Relaxed structures from a DFT study of S on Se's site in As2Se3 (P21/c)

They can include metastable forms and reference structures, such as a clean host or a free molecule. Learned potentials proposed many of the starting structures, and made any amorphous part.

A periodic cell (As24SSe35), relaxed in r2SCAN+rVV10:
60
Lattice="0 9.9959 0 0.1042 0 12.0943 12.9675 0 0.0064" pbc="T T T"
As 3.799 6.749 0.128
As 8.135 6.75 0.148
As 12.454 6.745 0.119
Se 0.14 8.8 1.155
Se 4.455 8.804 1.169
Se 8.796 8.799 1.195
Se 1.907 2.029 1.477
Se 6.242 2.029 1.478
Se 10.563 2.04 1.488
Se 2.287 5.91 1.849
Se 10.946 5.907 1.849
Se 6.608 5.911 1.857
As 1.7 8.03 2.842
As 6.02 8.032 2.85
As 10.369 8.021 2.865
As 0.496 3.04 3.195
As 4.826 3.036 3.197
As 9.161 3.06 3.213
Se 4.237 0.917 4.196
Se 8.571 0.935 4.201
Se 12.874 0.921 4.198
Se 0.304 7.014 4.569
Se 4.616 7.02 4.574
Se 8.978 7.005 4.597
Se 2.061 3.809 4.873
Se 6.383 3.812 4.878
Se 10.708 3.828 4.911
As 2.723 1.756 5.913
As 7.057 1.764 5.921
As 11.373 1.764 5.926
As 1.71 8.231 6.174
As 6.021 8.235 6.181
As 10.386 8.209 6.212
Se 2.38 6.179 7.213
Se 6.689 6.188 7.228
S 10.993 6.3 7.253
Se 4.129 2.968 7.522
Se 8.456 2.979 7.531
Se 12.781 2.974 7.531
Se 0.197 9.073 7.892
Se 4.511 9.079 7.9
Se 8.852 9.072 7.906
As 12.494 6.946 8.834
As 3.926 6.957 8.899
As 8.251 6.956 8.908
As 2.722 1.959 9.244
As 11.369 1.96 9.244
As 7.049 1.963 9.251
Se 2.137 4.081 10.235
Se 6.458 4.083 10.241
Se 10.782 4.08 10.241
Se 2.498 7.959 10.61
Se 6.846 7.967 10.626
Se 11.15 7.966 10.607
Se 4.284 1.186 10.925
Se 8.607 1.184 10.935
Se 12.926 1.186 10.929
As 0.619 3.243 11.953
As 4.944 3.241 11.961
As 9.267 3.245 11.963

A periodic cell (As24SSe35, charge +2), relaxed in r2SCAN+rVV10:
60
Lattice="0 9.9959 0 0.1042 0 12.0943 12.9675 0 0.0064" pbc="T T T"
As 3.725 6.622 0.019
As 12.44 6.659 0.144
As 8.075 6.729 0.157
Se 8.747 8.809 1.125
Se 0.222 8.728 1.163
Se 3.953 8.722 1.384
Se 6.264 1.914 1.475
Se 1.909 1.96 1.467
Se 10.588 2.009 1.475
Se 2.268 5.685 1.736
Se 6.488 5.95 1.85
Se 10.893 5.909 1.856
As 1.926 7.892 2.63
As 10.311 8.063 2.801
As 5.913 8.04 2.866
As 4.842 2.942 3.177
As 0.498 2.974 3.181
As 9.183 3.037 3.188
Se 4.24 0.861 4.242
Se 8.593 0.925 4.203
Se 12.884 0.895 4.24
Se 4.628 7.012 4.618
Se 8.891 7.106 4.572
Se 2.082 3.804 4.821
Se 6.38 3.787 4.839
Se 10.722 3.846 4.876
Se 12.804 6.884 5.21
As 2.719 1.796 5.936
As 7.08 1.777 5.922
As 11.4 1.825 5.951
As 10.189 8.488 6.111
As 1.65 8.284 6.231
As 6.028 8.281 6.203
S 11.382 6.59 6.904
Se 2.421 6.199 7.189
Se 6.613 6.171 7.203
Se 4.149 2.999 7.525
Se 8.469 3.014 7.513
Se 12.805 3.083 7.52
Se 4.486 9.101 7.891
Se 8.805 9.035 7.986
Se 0.398 9.272 8.028
As 3.994 6.932 8.844
As 8.15 6.882 8.906
As 12.824 7.144 8.953
As 7.091 1.974 9.236
As 11.4 2.034 9.227
As 2.749 1.987 9.253
Se 10.821 4.131 10.245
Se 2.188 4.092 10.28
Se 6.489 4.064 10.268
Se 2.455 7.905 10.56
Se 6.785 7.943 10.639
Se 11.23 7.96 10.581
Se 4.319 1.163 10.913
Se 8.686 1.192 10.881
Se 12.929 1.19 10.912
As 0.632 3.211 11.966
As 4.993 3.179 11.985
As 9.299 3.236 11.955

A periodic cell (As24SSe35, charge -2), relaxed in r2SCAN+rVV10:
60
Lattice="0 9.9959 0 0.1042 0 12.0943 12.9675 0 0.0064" pbc="T T T"
As 3.683 6.802 0.121
As 12.257 6.763 0.071
As 8.016 6.746 0.15
Se 4.341 8.827 1.213
Se 12.919 8.805 1.164
Se 8.644 8.77 1.256
Se 6.353 1.949 1.493
Se 1.981 2 1.472
Se 10.73 2.01 1.499
Se 10.765 5.799 1.818
Se 2.157 5.896 1.806
Se 6.462 5.88 1.841
As 1.528 8.006 2.8
As 10.185 7.884 2.907
As 5.905 7.983 2.874
As 0.553 3.05 3.186
As 9.349 3.106 3.187
As 5.005 2.975 3.25
Se 4.303 0.882 4.229
Se 12.982 0.912 4.223
Se 8.967 0.739 4.522
Se 0.168 6.996 4.549
Se 8.774 6.891 4.612
Se 4.516 6.97 4.608
Se 2.168 3.828 4.827
Se 10.893 3.881 4.79
Se 6.623 3.666 4.878
As 11.474 1.741 5.943
As 2.779 1.782 5.917
As 7.288 1.591 5.98
As 1.481 8.338 6.146
As 5.974 8.18 6.182
As 10.18 8.25 6.161
Se 2.186 6.279 7.215
Se 6.574 6.129 7.276
S 10.707 6.207 7.342
Se 4.229 2.995 7.492
Se 12.935 3.095 7.475
Se 8.576 2.981 7.566
Se 12.814 9.134 7.703
Se 8.67 9.047 7.869
Se 4.452 9.084 7.875
As 12.242 6.822 8.812
As 8.167 6.899 8.936
As 3.77 6.996 8.87
As 2.819 1.997 9.222
As 11.524 2.116 9.176
As 7.207 1.987 9.31
Se 10.951 4.21 10.235
Se 2.275 4.096 10.27
Se 6.561 4.089 10.311
Se 2.38 8.012 10.604
Se 6.743 7.968 10.638
Se 10.981 7.972 10.586
Se 13.055 1.21 10.84
Se 4.382 1.162 10.888
Se 8.795 1.206 10.94
As 0.708 3.221 11.952
As 5.046 3.172 11.996
As 9.474 3.249 12.033

A periodic cell (As24SSe35, charge -1, atomic moments summing to 0.5 μB), relaxed in r2SCAN+rVV10:
60
Lattice="0 9.9959 0 0.1042 0 12.0943 12.9675 0 0.0064" pbc="T T T"
As 3.68 6.77 0.129
As 12.302 6.751 0.099
As 8.032 6.745 0.161
Se 4.335 8.803 1.204
Se 8.665 8.781 1.241
Se 12.953 8.794 1.178
Se 1.981 1.992 1.466
Se 6.338 1.97 1.481
Se 10.672 2.007 1.494
Se 2.165 5.897 1.838
Se 6.488 5.892 1.855
Se 10.809 5.856 1.851
As 1.553 8.006 2.836
As 5.908 8.002 2.867
As 10.233 7.955 2.899
As 0.579 3.043 3.179
As 4.945 2.996 3.206
As 9.291 3.076 3.206
Se 4.309 0.894 4.212
Se 12.977 0.913 4.22
Se 8.746 0.874 4.297
Se 8.845 6.947 4.628
Se 0.186 6.987 4.581
Se 4.521 6.981 4.598
Se 2.163 3.82 4.835
Se 10.851 3.857 4.845
Se 6.518 3.757 4.865
As 7.185 1.698 5.938
As 2.791 1.771 5.913
As 11.471 1.754 5.929
As 5.944 8.199 6.187
As 10.256 8.202 6.213
As 1.561 8.273 6.169
Se 2.223 6.21 7.236
Se 6.571 6.15 7.27
S 10.832 6.245 7.304
Se 4.216 2.987 7.502
Se 8.555 2.992 7.528
Se 12.879 3.035 7.498
Se 12.975 9.096 7.819
Se 4.429 9.069 7.894
Se 8.723 9.057 7.89
As 12.346 6.885 8.836
As 8.149 6.923 8.93
As 3.793 6.965 8.897
As 2.822 1.965 9.229
As 11.484 2.021 9.21
As 7.176 1.966 9.258
Se 2.248 4.075 10.246
Se 10.898 4.126 10.236
Se 6.558 4.069 10.262
Se 2.388 7.991 10.611
Se 6.753 7.973 10.642
Se 11.028 7.978 10.593
Se 4.391 1.165 10.895
Se 8.747 1.182 10.919
Se 13.037 1.192 10.879
As 0.709 3.226 11.948
As 5.043 3.196 11.972
As 9.4 3.229 11.983

A periodic cell (As24SSe35), relaxed in r2SCAN+rVV10:
60
Lattice="0 9.9959 0 0.1042 0 12.0943 12.9675 0 0.0064" pbc="T T T"
As 3.8 6.753 0.147
As 8.121 6.75 0.143
As 12.453 6.763 0.154
Se 0.141 8.823 1.174
Se 4.465 8.812 1.175
Se 8.78 8.806 1.176
Se 1.884 1.995 1.497
Se 6.242 2.02 1.477
Se 10.554 2.027 1.472
Se 2.283 5.925 1.867
Se 6.608 5.91 1.863
Se 10.934 5.915 1.867
As 1.697 8.046 2.857
As 6.024 8.033 2.855
As 10.34 8.034 2.859
As 0.48 3.008 3.225
As 4.827 3.028 3.195
As 9.142 3.036 3.191
Se 4.233 0.916 4.206
Se 8.554 0.916 4.185
S 12.889 1.042 4.238
Se 0.293 7.029 4.577
Se 4.618 7.021 4.578
Se 8.938 7.02 4.582
Se 2.063 3.82 4.872
Se 6.385 3.807 4.876
Se 10.704 3.814 4.87
As 2.718 1.768 5.918
As 7.053 1.752 5.913
As 11.44 1.756 5.857
As 1.705 8.231 6.186
As 6.025 8.233 6.185
As 10.349 8.234 6.186
Se 2.366 6.18 7.227
Se 6.69 6.183 7.227
Se 11.009 6.184 7.232
Se 4.12 2.974 7.526
Se 8.467 2.959 7.518
Se 12.79 2.976 7.518
Se 0.193 9.071 7.905
Se 4.517 9.077 7.907
Se 8.837 9.079 7.905
As 3.923 6.96 8.907
As 8.248 6.961 8.907
As 12.57 6.953 8.914
As 7.05 1.957 9.237
As 11.371 1.955 9.228
As 2.72 1.957 9.252
Se 6.461 4.077 10.236
Se 10.786 4.073 10.227
Se 2.128 4.071 10.259
Se 2.51 7.971 10.625
Se 6.833 7.97 10.624
Se 11.156 7.966 10.629
Se 4.29 1.182 10.926
Se 8.609 1.185 10.92
Se 12.923 1.175 10.917
As 9.27 3.243 11.949
As 0.605 3.222 11.969
As 4.949 3.237 11.959

A periodic cell (As24SSe35, charge +2), relaxed in r2SCAN+rVV10:
60
Lattice="0 9.9959 0 0.1042 0 12.0943 12.9675 0 0.0064" pbc="T T T"
As 3.8 6.763 0.132
As 8.144 6.824 0.143
As 12.445 6.761 0.125
Se 0.181 8.798 1.16
Se 4.444 8.802 1.189
Se 8.817 8.841 1.227
Se 6.22 1.999 1.46
Se 1.9 2.145 1.476
Se 6.641 5.922 1.837
Se 10.919 5.881 1.814
Se 2.293 5.916 1.868
Se 11.181 1.434 2.248
As 1.708 8.027 2.872
As 6.011 8.015 2.863
As 10.383 7.983 2.866
As 9.277 2.773 3.174
As 4.88 3.083 3.195
As 0.634 3.329 3.181
S 12.622 1.308 3.953
Se 4.303 0.933 4.154
Se 8.534 0.766 4.292
Se 0.284 7.016 4.577
Se 4.618 6.985 4.576
Se 8.932 7.041 4.581
Se 6.564 3.794 4.782
Se 10.494 3.947 4.875
Se 2.139 3.814 4.957
As 2.829 1.705 5.903
As 6.974 1.698 5.877
As 11.181 1.948 5.94
As 1.682 8.237 6.183
As 6.025 8.188 6.181
As 10.345 8.265 6.17
Se 2.325 6.198 7.245
Se 6.7 6.155 7.244
Se 10.985 6.228 7.231
Se 4.179 2.937 7.543
Se 8.449 2.86 7.508
Se 12.686 2.996 7.509
Se 4.516 9.049 7.894
Se 0.171 9.108 7.889
Se 8.82 9.088 7.911
As 3.902 6.951 8.91
As 8.246 6.976 8.915
As 12.564 6.999 8.909
As 7.126 1.722 9.202
As 2.719 1.944 9.237
As 11.278 1.938 9.253
Se 10.598 4.137 10.09
Se 2.145 4.091 10.192
Se 6.691 3.957 10.278
Se 2.507 7.979 10.623
Se 6.829 8.005 10.625
Se 11.154 8.007 10.628
Se 4.301 1.162 10.907
Se 12.856 1.252 10.947
Se 8.668 1.171 10.997
As 8.837 3.518 11.598
As 0.607 3.317 11.914
As 4.938 3.188 11.973

A periodic cell (As24SSe35, charge -2), relaxed in r2SCAN+rVV10:
60
Lattice="0 9.9959 0 0.1042 0 12.0943 12.9675 0 0.0064" pbc="T T T"
As 3.702 6.764 0.147
As 7.955 6.763 0.094
As 12.355 6.822 0.137
Se 0.031 8.848 1.226
Se 4.335 8.79 1.246
Se 8.634 8.808 1.174
Se 1.993 1.96 1.507
Se 6.393 2.008 1.487
Se 10.629 2.011 1.475
Se 6.458 5.808 1.837
Se 2.146 5.911 1.845
Se 10.835 5.906 1.821
As 10.203 8.014 2.818
As 5.873 7.902 2.898
As 1.602 8.017 2.885
As 5.014 3.109 3.177
As 9.182 3.064 3.179
As 0.637 2.986 3.261
Se 8.658 0.916 4.21
S 12.96 1.028 4.251
Se 4.607 0.779 4.475
Se 4.458 6.929 4.603
Se 0.21 7.001 4.614
Se 8.826 7.008 4.559
Se 10.783 3.843 4.833
Se 6.573 3.871 4.764
Se 2.275 3.689 4.873
As 11.486 1.782 5.846
As 7.15 1.714 5.934
As 2.94 1.612 5.961
As 5.879 8.289 6.141
As 1.669 8.2 6.189
As 10.15 8.348 6.152
Se 10.835 6.288 7.231
Se 2.282 6.147 7.272
Se 6.452 6.116 7.34
Se 8.619 3.042 7.476
Se 12.876 3.006 7.477
Se 4.239 2.974 7.56
Se 8.5 9.151 7.688
Se 0.143 9.099 7.876
Se 4.384 9.067 7.871
As 3.884 6.912 8.929
As 8.033 6.883 8.9
As 12.434 7.007 8.876
As 11.464 1.999 9.206
As 7.203 2.081 9.183
As 2.856 1.985 9.301
Se 6.618 4.179 10.237
Se 2.232 4.095 10.305
Se 10.913 4.101 10.253
Se 2.438 7.987 10.632
Se 6.683 7.986 10.614
Se 11.051 8.023 10.613
Se 8.746 1.203 10.845
Se 4.436 1.201 10.935
Se 13.014 1.163 10.887
As 9.364 3.227 11.948
As 0.701 3.183 11.984
As 5.133 3.241 12.015

A periodic cell (As24SSe35, charge +1, atomic moments summing to 0.5 μB), relaxed in r2SCAN+rVV10:
60
Lattice="0 9.9959 0 0.1042 0 12.0943 12.9675 0 0.0064" pbc="T T T"
As 3.874 6.816 0.138
As 8.12 6.779 0.148
As 12.429 6.604 0.152
Se 0.096 8.656 1.159
Se 8.807 8.818 1.188
Se 4.52 8.861 1.199
Se 2.043 1.696 1.335
Se 10.422 2.052 1.427
Se 6.209 2.137 1.517
Se 2.405 5.905 1.845
Se 10.833 5.863 1.866
Se 6.618 5.954 1.886
As 1.719 7.991 2.832
As 10.343 8 2.874
As 6.062 8.077 2.887
S 0.531 1.356 2.986
As 4.775 3.101 3.243
As 9.205 3.06 3.22
As 0.334 3.571 3.304
Se 4.207 0.967 4.205
Se 8.643 0.982 4.249
Se 0.327 7.023 4.583
Se 8.935 6.978 4.594
Se 4.634 7.074 4.599
Se 11.2 3.691 4.718
Se 6.344 3.853 4.923
Se 1.974 3.897 5.012
As 2.601 1.721 5.862
As 7.043 1.799 5.923
As 11.455 1.698 6.071
As 1.718 8.215 6.225
As 10.356 8.181 6.193
As 6.042 8.271 6.216
Se 10.985 6.108 7.208
Se 2.437 6.188 7.278
Se 6.676 6.212 7.252
Se 3.989 2.883 7.523
Se 8.442 2.982 7.538
Se 12.733 2.916 7.692
Se 0.172 9.012 7.928
Se 4.526 9.134 7.929
Se 8.883 9.075 7.921
As 12.571 6.864 8.883
As 3.964 7.023 8.948
As 8.255 6.97 8.922
As 6.981 2.002 9.235
As 2.639 1.891 9.282
As 11.252 1.894 9.354
Se 6.397 4.141 10.203
Se 2.019 3.998 10.292
Se 10.733 4.058 10.297
Se 11.176 7.849 10.625
Se 6.857 8.021 10.624
Se 2.517 7.998 10.652
Se 12.808 1.054 10.979
Se 4.25 1.239 10.991
Se 8.475 1.214 10.952
As 0.594 3.065 12.012
As 4.925 3.333 11.96
As 9.122 3.299 11.951

A periodic cell (As24SSe35), relaxed in r2SCAN+rVV10:
60
Lattice="0 9.9959 0 0.1042 0 12.0943 12.9675 0 0.0064" pbc="T T T"
As 3.787 6.748 0.149
As 8.122 6.754 0.137
As 12.46 6.752 0.161
Se 0.135 8.805 1.211
Se 4.452 8.807 1.173
Se 8.789 8.808 1.175
Se 1.915 2.023 1.465
Se 6.238 2.022 1.474
Se 10.562 2.022 1.476
Se 10.918 5.897 1.849
Se 2.286 5.916 1.887
Se 6.607 5.915 1.856
As 6.019 8.035 2.85
As 1.714 8.044 2.892
As 10.332 8.011 2.857
As 0.502 3.031 3.183
As 4.825 3.033 3.193
As 9.152 3.034 3.196
Se 4.23 0.918 4.198
Se 8.56 0.915 4.195
Se 12.882 0.917 4.196
Se 4.623 7.016 4.576
Se 8.919 7.003 4.575
S 0.426 7.149 4.572
Se 2.067 3.82 4.854
Se 6.384 3.81 4.873
Se 10.715 3.812 4.871
As 2.714 1.772 5.909
As 7.051 1.759 5.914
As 11.37 1.759 5.917
As 1.723 8.235 6.138
As 6.023 8.233 6.189
As 10.342 8.212 6.175
Se 2.366 6.179 7.202
Se 6.693 6.184 7.231
Se 10.982 6.168 7.235
Se 4.129 2.973 7.518
Se 8.455 2.974 7.522
Se 12.777 2.971 7.526
Se 0.19 9.06 7.856
Se 4.516 9.071 7.912
Se 8.846 9.078 7.896
As 3.906 6.951 8.897
As 8.254 6.964 8.909
As 12.57 6.95 8.889
As 2.725 1.96 9.241
As 7.049 1.96 9.243
As 11.371 1.956 9.247
Se 2.136 4.082 10.232
Se 6.463 4.082 10.237
Se 10.787 4.079 10.239
Se 2.497 7.964 10.621
Se 6.832 7.976 10.623
Se 11.182 7.97 10.626
Se 4.289 1.183 10.919
Se 8.611 1.187 10.925
Se 12.928 1.177 10.929
As 0.62 3.237 11.948
As 4.947 3.239 11.955
As 9.271 3.244 11.959

A periodic cell (As24SSe35, charge +2), relaxed in r2SCAN+rVV10:
60
Lattice="0 9.9959 0 0.1042 0 12.0943 12.9675 0 0.0064" pbc="T T T"
As 3.744 6.619 0.032
As 8.082 6.729 0.145
As 12.461 6.659 0.186
Se 8.751 8.807 1.122
Se 0.24 8.725 1.205
Se 4.002 8.723 1.367
Se 6.256 1.924 1.466
Se 1.911 1.97 1.464
Se 10.581 2.001 1.458
Se 2.298 5.707 1.771
Se 6.507 5.944 1.845
Se 10.892 5.91 1.875
As 1.979 7.928 2.651
As 10.299 8.059 2.813
As 5.941 8.031 2.877
As 4.83 2.946 3.168
As 0.486 2.971 3.173
As 9.168 3.014 3.171
Se 4.229 0.865 4.232
Se 8.568 0.906 4.19
Se 12.877 0.884 4.226
Se 4.638 7.005 4.615
Se 8.85 7.101 4.557
Se 2.061 3.811 4.814
Se 6.374 3.786 4.83
Se 10.709 3.822 4.853
S 12.848 6.986 5.251
As 2.707 1.803 5.925
As 7.065 1.775 5.912
As 11.389 1.801 5.934
As 10.145 8.484 6.101
As 1.599 8.247 6.217
As 6.019 8.285 6.209
Se 11.437 6.479 6.89
Se 2.407 6.183 7.191
Se 6.606 6.172 7.208
Se 4.138 3.004 7.515
Se 8.465 3.009 7.499
Se 12.802 3.05 7.507
Se 4.48 9.112 7.891
Se 8.788 9.048 7.982
Se 0.415 9.264 8.04
As 3.976 6.943 8.838
As 8.143 6.891 8.907
As 12.912 7.145 9.038
As 2.74 1.997 9.245
As 7.081 1.978 9.224
As 11.394 2.019 9.225
Se 10.827 4.127 10.233
Se 2.182 4.101 10.275
Se 6.487 4.072 10.256
Se 2.471 7.929 10.581
Se 6.778 7.947 10.638
Se 11.266 7.954 10.617
Se 4.314 1.177 10.902
Se 8.672 1.194 10.872
Se 12.931 1.194 10.914
As 9.297 3.238 11.941
As 0.632 3.22 11.963
As 4.989 3.192 11.975

A periodic cell (As24SSe35, charge -2), relaxed in r2SCAN+rVV10:
60
Lattice="0 9.9959 0 0.1042 0 12.0943 12.9675 0 0.0064" pbc="T T T"
As 3.699 6.772 0.142
As 7.956 6.775 0.073
As 12.377 6.81 0.129
Se 0.034 8.827 1.246
Se 4.346 8.8 1.229
Se 8.656 8.801 1.175
Se 2.029 1.986 1.478
Se 6.392 2.029 1.474
Se 10.633 2.01 1.459
Se 6.457 5.813 1.82
Se 10.847 5.884 1.801
Se 2.165 5.911 1.859
As 10.22 7.981 2.812
As 5.881 7.909 2.883
As 1.626 8.02 2.912
As 0.663 3.007 3.223
As 5.011 3.133 3.16
As 9.193 3.062 3.166
Se 8.652 0.925 4.212
Se 12.95 0.909 4.214
Se 4.604 0.801 4.462
Se 8.824 6.983 4.543
Se 4.477 6.939 4.599
S 0.344 7.104 4.597
Se 10.795 3.831 4.821
Se 6.576 3.869 4.75
Se 2.271 3.714 4.856
As 2.94 1.633 5.95
As 7.135 1.719 5.931
As 11.423 1.79 5.908
As 1.691 8.198 6.132
As 5.897 8.297 6.143
As 10.166 8.319 6.122
Se 2.285 6.145 7.243
Se 10.851 6.269 7.206
Se 6.467 6.121 7.327
Se 4.25 2.993 7.543
Se 8.606 3.05 7.471
Se 12.866 3.001 7.489
Se 8.54 9.159 7.676
Se 0.144 9.083 7.825
Se 4.393 9.087 7.856
As 12.454 6.997 8.849
As 3.873 6.924 8.905
As 8.046 6.914 8.884
As 11.467 1.993 9.224
As 7.197 2.085 9.18
As 2.864 1.999 9.277
Se 6.623 4.191 10.222
Se 2.238 4.11 10.279
Se 10.917 4.1 10.256
Se 2.437 7.998 10.619
Se 6.686 8.007 10.597
Se 11.087 8.02 10.599
Se 8.734 1.201 10.844
Se 4.438 1.224 10.921
Se 13.034 1.169 10.893
As 9.357 3.228 11.94
As 0.723 3.198 11.969
As 5.136 3.266 12

A periodic cell (As24SSe35, charge -4), relaxed in r2SCAN+rVV10:
60
Lattice="0 9.9959 0 0.1042 0 12.0943 12.9675 0 0.0064" pbc="T T T"
As 3.588 6.813 0.121
As 7.935 6.806 0.111
As 12.266 6.803 0.122
Se 4.269 8.812 1.262
Se 8.611 8.802 1.268
Se 12.905 8.793 1.302
Se 2.094 1.985 1.486
Se 6.41 1.986 1.493
Se 10.737 1.98 1.495
Se 2.079 5.826 1.846
Se 6.404 5.828 1.819
Se 10.743 5.804 1.824
As 1.512 7.918 2.935
As 5.834 7.917 2.887
As 10.152 7.881 2.899
As 0.728 3.104 3.195
As 5.042 3.098 3.202
As 9.391 3.112 3.208
Se 0.197 0.849 4.375
Se 4.483 0.85 4.364
Se 8.831 0.857 4.368
Se 4.457 6.945 4.626
Se 8.75 6.919 4.62
S 0.228 7.051 4.611
Se 2.316 3.829 4.783
Se 6.635 3.812 4.791
Se 10.997 3.824 4.786
As 7.246 1.678 5.95
As 2.914 1.686 5.953
As 11.581 1.686 5.958
As 1.52 8.312 6.106
As 10.163 8.291 6.135
As 5.846 8.322 6.16
Se 2.116 6.183 7.308
Se 6.451 6.197 7.336
Se 10.76 6.178 7.326
Se 8.635 3.048 7.488
Se 4.316 3.056 7.488
Se 12.961 3.054 7.506
Se 12.888 9.146 7.683
Se 4.263 9.157 7.739
Se 8.606 9.159 7.725
As 3.693 6.914 8.905
As 8.048 6.927 8.919
As 12.365 6.908 8.899
As 2.927 2.083 9.214
As 7.247 2.083 9.221
As 11.575 2.073 9.229
Se 2.341 4.17 10.283
Se 6.672 4.174 10.288
Se 10.992 4.165 10.291
Se 2.33 8.03 10.616
Se 6.673 8.035 10.625
Se 11.018 8.03 10.618
Se 0.162 1.186 10.857
Se 4.488 1.207 10.851
Se 8.806 1.197 10.856
As 0.826 3.198 11.994
As 5.148 3.209 12.001
As 9.472 3.2 12.003

A periodic cell (As24SSe35, charge -3, atomic moments summing to 0.5 μB), relaxed in r2SCAN+rVV10:
60
Lattice="0 9.9959 0 0.1042 0 12.0943 12.9675 0 0.0064" pbc="T T T"
As 3.656 6.784 0.128
As 7.95 6.787 0.073
As 12.345 6.798 0.114
Se 0.011 8.806 1.249
Se 4.311 8.8 1.24
Se 8.649 8.803 1.196
Se 2.054 1.985 1.47
Se 6.404 2.01 1.468
Se 10.674 2.003 1.46
Se 6.449 5.814 1.812
Se 10.812 5.854 1.793
Se 2.139 5.86 1.859
As 10.203 7.948 2.832
As 5.868 7.908 2.875
As 1.592 7.969 2.914
As 0.686 3.041 3.204
As 5.035 3.122 3.169
As 9.265 3.087 3.166
Se 0.048 0.888 4.257
Se 8.722 0.906 4.262
Se 4.566 0.82 4.415
Se 4.477 6.939 4.599
Se 8.805 6.968 4.56
S 0.308 7.087 4.598
Se 2.284 3.757 4.812
Se 10.865 3.837 4.795
Se 6.611 3.855 4.754
As 2.937 1.649 5.942
As 7.187 1.703 5.933
As 11.469 1.754 5.907
As 1.645 8.24 6.119
As 5.895 8.31 6.134
As 10.165 8.328 6.113
Se 10.811 6.245 7.244
Se 2.237 6.158 7.259
Se 6.477 6.157 7.323
Se 4.276 3.015 7.508
Se 12.904 3.018 7.472
Se 8.62 3.061 7.467
Se 8.548 9.184 7.648
Se 0.084 9.106 7.763
Se 4.357 9.11 7.796
As 12.422 6.969 8.847
As 3.813 6.919 8.902
As 8.056 6.913 8.896
As 2.889 2.025 9.237
As 11.511 2.027 9.205
As 7.22 2.093 9.182
Se 10.95 4.129 10.248
Se 6.638 4.19 10.239
Se 2.28 4.13 10.268
Se 2.401 8.007 10.609
Se 6.685 8.017 10.597
Se 11.072 8.026 10.597
Se 8.764 1.206 10.834
Se 0.105 1.183 10.86
Se 4.458 1.208 10.878
As 0.765 3.203 11.968
As 5.141 3.236 11.986
As 9.406 3.223 11.951

A periodic cell (As24SSe35, charge -1, atomic moments summing to 0.5 μB), relaxed in r2SCAN+rVV10:
60
Lattice="0 9.9959 0 0.1042 0 12.0943 12.9675 0 0.0064" pbc="T T T"
As 3.782 6.729 0.118
As 8.132 6.704 0.144
As 12.395 6.7 0.093
Se 0.094 8.749 1.155
Se 8.8 8.747 1.208
Se 4.448 8.771 1.187
Se 1.914 2.006 1.479
Se 6.255 1.994 1.493
Se 10.601 2.005 1.506
Se 2.261 5.866 1.831
Se 10.911 5.818 1.854
Se 6.602 5.878 1.859
As 1.663 7.982 2.83
As 10.351 7.94 2.887
As 6.023 8.001 2.86
As 0.489 3.01 3.199
As 4.858 3 3.225
As 9.213 3.038 3.236
Se 4.249 0.878 4.218
Se 12.897 0.869 4.224
Se 8.643 0.861 4.27
Se 8.943 6.947 4.614
Se 0.278 6.977 4.57
Se 4.625 6.987 4.585
Se 2.058 3.785 4.867
Se 6.433 3.765 4.888
Se 10.767 3.824 4.889
As 2.722 1.736 5.922
As 7.109 1.705 5.938
As 11.395 1.721 5.937
As 1.659 8.244 6.163
As 6.035 8.213 6.179
As 10.35 8.197 6.202
Se 2.347 6.186 7.202
Se 6.685 6.158 7.241
S 10.931 6.254 7.269
Se 4.125 2.963 7.52
Se 8.49 2.97 7.536
Se 12.804 2.988 7.511
Se 0.119 9.079 7.83
Se 4.516 9.079 7.888
Se 8.825 9.072 7.879
As 12.441 6.897 8.815
As 8.252 6.928 8.907
As 3.908 6.956 8.874
As 2.725 1.945 9.242
As 11.395 1.985 9.226
As 7.092 1.972 9.266
Se 2.144 4.067 10.244
Se 10.828 4.113 10.24
Se 6.485 4.087 10.264
Se 2.49 7.949 10.598
Se 6.841 7.933 10.631
Se 11.11 7.94 10.585
Se 4.299 1.17 10.913
Se 8.652 1.19 10.94
Se 12.941 1.179 10.91
As 0.623 3.229 11.961
As 4.963 3.215 11.976
As 9.331 3.242 11.99
